Relaxed structures: SiGe

Films of SiGe with (11-20) faces were cut to different thicknesses. Hydrogen caps every broken bond. Indices refer to the conventional cell of the ordered crystal (P3m1). On the cubic axes of the simpler crystal in which Ge and Si aren't told apart, (11-20) is of the type {110}. The in-plane lattice was held at the bulk's, and all atoms relaxed.

SiGe (P3m1), relaxed in PBE (GPAW):
{"group": "P3m1", "cell": {"a": 3.969, "c": 9.722}, "sites": [["Ge", "1a", 0, 0, 0.6728], ["Ge", "1c", "2/3", "1/3", 0.3272], ["Ge", "1c", "2/3", "1/3", 0.5831], ["Si", "1a", 0, 0, 0.9229], ["Si", "1b", "1/3", "2/3", 0.0001], ["Si", "1b", "1/3", "2/3", 0.244]]}

The (11-20) surface of SiGe (P3m1), 4.0 Å film, hydrogen-capped, relaxed in PBE (GPAW):
24
Lattice="9.7281 0 0 0 6.8743 0 0 0 17.538" pbc="T T F"
H 7.043 0.44 6.515
H 3.562 1.903 6.502
H 3.689 4.948 6.523
H 0.505 2.782 6.602
H 6.855 4.146 6.591
H 0.26 6.367 6.588
Ge 4.065 1.14 7.773
Ge 6.524 1.167 7.801
Si 7.358 3.427 7.814
Si 9.714 3.465 7.84
Si 0.775 5.693 7.833
Ge 3.184 5.725 7.785
Si 9.714 0.028 9.698
Si 0.775 2.256 9.705
Ge 6.524 4.604 9.737
Si 7.358 6.864 9.724
Ge 3.184 2.288 9.753
Ge 4.065 4.577 9.765
H 6.855 0.709 10.947
H 0.26 2.93 10.95
H 0.505 6.219 10.937
H 3.689 1.511 11.015
H 7.043 3.877 11.023
H 3.562 5.34 11.036

The (11-20) surface of SiGe (P3m1), 4.0 Å film, hydrogen-capped, relaxed in LDA (our DFT code):
24
Lattice="9.5298 0 0 0 6.7417 0 0 0 17.538" pbc="T T F"
H 6.904 0.402 6.565
H 3.474 1.884 6.551
H 0.521 2.69 6.619
H 6.679 4.085 6.608
H 3.646 4.844 6.565
H 0.242 6.286 6.608
Ge 3.979 1.121 7.795
Ge 6.387 1.137 7.819
Si 7.194 3.36 7.821
Si 9.522 3.391 7.842
Si 0.766 5.593 7.837
Ge 3.131 5.615 7.799
Si 9.522 0.02 9.696
Si 0.766 2.222 9.701
Ge 3.131 2.244 9.739
Ge 3.979 4.492 9.743
Ge 6.387 4.508 9.719
Si 7.194 6.731 9.717
H 6.679 0.715 10.93
H 0.242 2.915 10.93
H 0.521 6.061 10.919
H 3.646 1.473 10.973
H 6.904 3.773 10.973
H 3.474 5.255 10.987

The (11-20) surface of SiGe (P3m1), 6.0 Å film, hydrogen-capped, relaxed in PBE (GPAW):
30
Lattice="9.7281 0 0 0 6.8743 0 0 0 19.5283" pbc="T T F"
H 7.06 0.423 6.533
H 3.58 1.921 6.49
H 3.653 4.949 6.493
H 0.527 2.79 6.626
H 6.871 4.136 6.582
H 0.222 6.369 6.625
Ge 4.068 1.141 7.76
Ge 6.533 1.161 7.812
Si 7.364 3.425 7.815
Ge 3.172 5.731 7.763
Si 9.722 3.459 7.867
Si 0.761 5.702 7.864
Si 9.719 0.015 9.764
Si 0.771 2.274 9.764
Ge 3.2 2.28 9.764
Ge 4.051 4.594 9.764
Ge 6.533 4.584 9.764
Si 7.347 6.869 9.764
Ge 6.533 1.161 11.716
Si 7.364 3.425 11.713
Si 9.722 3.459 11.661
Si 0.761 5.702 11.664
Ge 4.068 1.141 11.769
Ge 3.172 5.731 11.765
H 0.527 2.79 12.902
H 6.871 4.136 12.946
H 0.222 6.369 12.903
H 7.06 0.423 12.995
H 3.58 1.921 13.038
H 3.653 4.949 13.035

The (11-20) surface of SiGe (P3m1), 6.0 Å film, hydrogen-capped, relaxed in LDA (our DFT code):
30
Lattice="9.5298 0 0 0 6.7417 0 0 0 19.5283" pbc="T T F"
H 6.921 0.391 6.596
H 3.489 1.901 6.562
H 6.689 4.08 6.625
H 3.618 4.839 6.564
H 0.536 2.699 6.656
H 0.211 6.286 6.656
Ge 3.983 1.121 7.801
Ge 6.394 1.133 7.846
Si 7.198 3.359 7.845
Ge 3.121 5.619 7.802
Si 9.527 3.387 7.883
Si 0.754 5.599 7.881
Si 9.525 0.011 9.764
Si 0.763 2.234 9.764
Ge 3.144 2.236 9.764
Ge 3.967 4.506 9.764
Ge 6.394 4.491 9.764
Si 7.186 6.735 9.764
Si 9.527 3.387 11.645
Si 0.754 5.599 11.647
Ge 3.983 1.121 11.727
Ge 6.394 1.133 11.683
Si 7.198 3.359 11.684
Ge 3.121 5.619 11.726
H 6.921 0.391 12.932
H 0.536 2.699 12.872
H 6.689 4.08 12.903
H 0.211 6.286 12.872
H 3.489 1.901 12.967
H 3.618 4.839 12.964

The (11-20) surface of SiGe (P3m1), 8.0 Å film, hydrogen-capped, relaxed in PBE (GPAW):
36
Lattice="9.7281 0 0 0 6.8743 0 0 0 21.5186" pbc="T T F"
H 7.066 0.423 6.536
H 3.597 1.921 6.469
H 3.627 4.95 6.473
H 6.878 4.135 6.587
H 0.544 2.789 6.655
H 0.2 6.37 6.653
Ge 4.069 1.141 7.745
Ge 3.166 5.734 7.75
Ge 6.536 1.159 7.815
Si 7.368 3.422 7.82
Si 9.723 3.459 7.89
Si 0.757 5.705 7.886
Ge 3.196 2.282 9.75
Ge 4.052 4.593 9.747
Si 9.723 0.01 9.796
Si 0.764 2.28 9.795
Ge 6.537 4.582 9.77
Si 7.348 6.871 9.774
Ge 6.537 1.145 11.749
Si 7.348 3.434 11.745
Si 9.723 3.447 11.723
Si 0.764 5.717 11.724
Ge 4.052 1.156 11.772
Ge 3.196 5.719 11.769
Si 9.723 0.022 13.629
Si 0.757 2.268 13.633
Ge 6.536 4.596 13.703
Si 7.368 6.859 13.699
Ge 3.166 2.297 13.769
Ge 4.069 4.578 13.773
H 6.878 0.698 14.932
H 0.2 2.933 14.866
H 0.544 6.226 14.863
H 3.627 1.513 15.046
H 7.066 3.86 14.983
H 3.597 5.358 15.049

The (11-20) surface of SiGe (P3m1), 8.0 Å film, hydrogen-capped, relaxed in LDA (our DFT code):
36
Lattice="9.5298 0 0 0 6.7417 0 0 0 21.5186" pbc="T T F"
H 6.926 0.387 6.623
H 3.504 1.903 6.566
H 6.696 4.077 6.646
H 3.594 4.842 6.565
H 0.553 2.7 6.698
H 0.19 6.286 6.698
Ge 3.985 1.121 7.81
Ge 3.115 5.623 7.81
Ge 6.396 1.131 7.871
Si -0.001 3.387 7.92
Si 7.202 3.356 7.866
Si 0.749 5.602 7.918
Si 9.527 0.009 9.81
Si 0.758 2.239 9.808
Ge 3.14 2.239 9.772
Ge 3.969 4.505 9.768
Ge 6.396 4.491 9.786
Si 7.186 6.737 9.795
Ge 6.396 1.12 11.733
Si 7.186 3.366 11.724
Si 9.527 3.379 11.709
Si 0.758 5.609 11.711
Ge 3.14 5.61 11.746
Ge 3.969 1.134 11.751
Si -0.001 0.016 13.599
Si 0.749 2.232 13.6
Ge 6.396 4.502 13.648
Ge 3.115 2.253 13.709
Ge 3.985 4.491 13.708
Si 7.202 6.727 13.652
H 0.19 2.916 14.821
H 0.553 6.07 14.82
H 6.696 0.706 14.873
H 6.926 3.758 14.895
H 3.594 1.471 14.953
H 3.504 5.274 14.952
